Relaxed structures: Pb3Si13

Hydrostatic pressure was applied to Pb3Si13. The atoms and the lattice relaxed at each pressure.

Pb3Si13 (R3m), at 2 GPa, relaxed in r2SCAN (VASP):
{"group": "R3m", "cell": {"a": 3.986, "c": 79.015}, "sites": [["Pb", "3a", 0, 0, 0.0313], ["Pb", "3a", 0, 0, 0.8118], ["Pb", "3a", 0, 0, 0.9073], ["Si", "3a", 0, 0, 0.0647], ["Si", "3a", 0, 0, 0.159], ["Si", "3a", 0, 0, 0.1884], ["Si", "3a", 0, 0, 0.2828], ["Si", "3a", 0, 0, 0.3125], ["Si", "3a", 0, 0, 0.4067], ["Si", "3a", 0, 0, 0.4364], ["Si", "3a", 0, 0, 0.5308], ["Si", "3a", 0, 0, 0.5601], ["Si", "3a", 0, 0, 0.6548], ["Si", "3a", 0, 0, 0.6842], ["Si", "3a", 0, 0, 0.7785], ["Si", "3a", 0, 0, 0.9406]]}

Pb3Si13 (R3m), at 2 GPa, relaxed in PBEsol (VASP):
{"group": "R3m", "cell": {"a": 3.968, "c": 78.961}, "sites": [["Pb", "3a", 0, 0, 0.0316], ["Pb", "3a", 0, 0, 0.8114], ["Pb", "3a", 0, 0, 0.9078], ["Si", "3a", 0, 0, 0.0649], ["Si", "3a", 0, 0, 0.1591], ["Si", "3a", 0, 0, 0.1884], ["Si", "3a", 0, 0, 0.2829], ["Si", "3a", 0, 0, 0.3126], ["Si", "3a", 0, 0, 0.4067], ["Si", "3a", 0, 0, 0.4363], ["Si", "3a", 0, 0, 0.5307], ["Si", "3a", 0, 0, 0.56], ["Si", "3a", 0, 0, 0.6546], ["Si", "3a", 0, 0, 0.684], ["Si", "3a", 0, 0, 0.778], ["Si", "3a", 0, 0, 0.9411]]}

Pb3Si13 (R3m), at 4 GPa, relaxed in r2SCAN (VASP):
{"group": "R3m", "cell": {"a": 3.953, "c": 78.46}, "sites": [["Pb", "3a", 0, 0, 0.0315], ["Pb", "3a", 0, 0, 0.8117], ["Pb", "3a", 0, 0, 0.9075], ["Si", "3a", 0, 0, 0.0647], ["Si", "3a", 0, 0, 0.159], ["Si", "3a", 0, 0, 0.1884], ["Si", "3a", 0, 0, 0.2828], ["Si", "3a", 0, 0, 0.3125], ["Si", "3a", 0, 0, 0.4067], ["Si", "3a", 0, 0, 0.4364], ["Si", "3a", 0, 0, 0.5307], ["Si", "3a", 0, 0, 0.5601], ["Si", "3a", 0, 0, 0.6548], ["Si", "3a", 0, 0, 0.6841], ["Si", "3a", 0, 0, 0.7784], ["Si", "3a", 0, 0, 0.9407]]}

Pb3Si13 (R3m), at 4 GPa, relaxed in PBEsol (VASP):
{"group": "R3m", "cell": {"a": 3.934, "c": 78.408}, "sites": [["Pb", "3a", 0, 0, 0.0317], ["Pb", "3a", 0, 0, 0.8112], ["Pb", "3a", 0, 0, 0.9079], ["Si", "3a", 0, 0, 0.0649], ["Si", "3a", 0, 0, 0.1591], ["Si", "3a", 0, 0, 0.1884], ["Si", "3a", 0, 0, 0.2829], ["Si", "3a", 0, 0, 0.3126], ["Si", "3a", 0, 0, 0.4066], ["Si", "3a", 0, 0, 0.4363], ["Si", "3a", 0, 0, 0.5307], ["Si", "3a", 0, 0, 0.56], ["Si", "3a", 0, 0, 0.6546], ["Si", "3a", 0, 0, 0.6839], ["Si", "3a", 0, 0, 0.778], ["Si", "3a", 0, 0, 0.9411]]}

Pb3Si13 (R3m), at 6 GPa, relaxed in r2SCAN (VASP):
{"group": "R3m", "cell": {"a": 3.924, "c": 77.944}, "sites": [["Pb", "3a", 0, 0, 0.0924], ["Pb", "3a", 0, 0, 0.1885], ["Pb", "3a", 0, 0, 0.9684], ["Si", "3a", 0, 0, 0.0592], ["Si", "3a", 0, 0, 0.2218], ["Si", "3a", 0, 0, 0.3159], ["Si", "3a", 0, 0, 0.3453], ["Si", "3a", 0, 0, 0.44], ["Si", "3a", 0, 0, 0.4693], ["Si", "3a", 0, 0, 0.5636], ["Si", "3a", 0, 0, 0.5933], ["Si", "3a", 0, 0, 0.6874], ["Si", "3a", 0, 0, 0.7172], ["Si", "3a", 0, 0, 0.8116], ["Si", "3a", 0, 0, 0.8409], ["Si", "3a", 0, 0, 0.9352]]}

Pb3Si13 (R3m), at 6 GPa, relaxed in PBEsol (VASP):
{"group": "R3m", "cell": {"a": 3.903, "c": 77.924}, "sites": [["Pb", "3a", 0, 0, 0.0319], ["Pb", "3a", 0, 0, 0.811], ["Pb", "3a", 0, 0, 0.9081], ["Si", "3a", 0, 0, 0.065], ["Si", "3a", 0, 0, 0.1591], ["Si", "3a", 0, 0, 0.1884], ["Si", "3a", 0, 0, 0.2829], ["Si", "3a", 0, 0, 0.3126], ["Si", "3a", 0, 0, 0.4066], ["Si", "3a", 0, 0, 0.4363], ["Si", "3a", 0, 0, 0.5307], ["Si", "3a", 0, 0, 0.56], ["Si", "3a", 0, 0, 0.6545], ["Si", "3a", 0, 0, 0.6838], ["Si", "3a", 0, 0, 0.7779], ["Si", "3a", 0, 0, 0.9412]]}
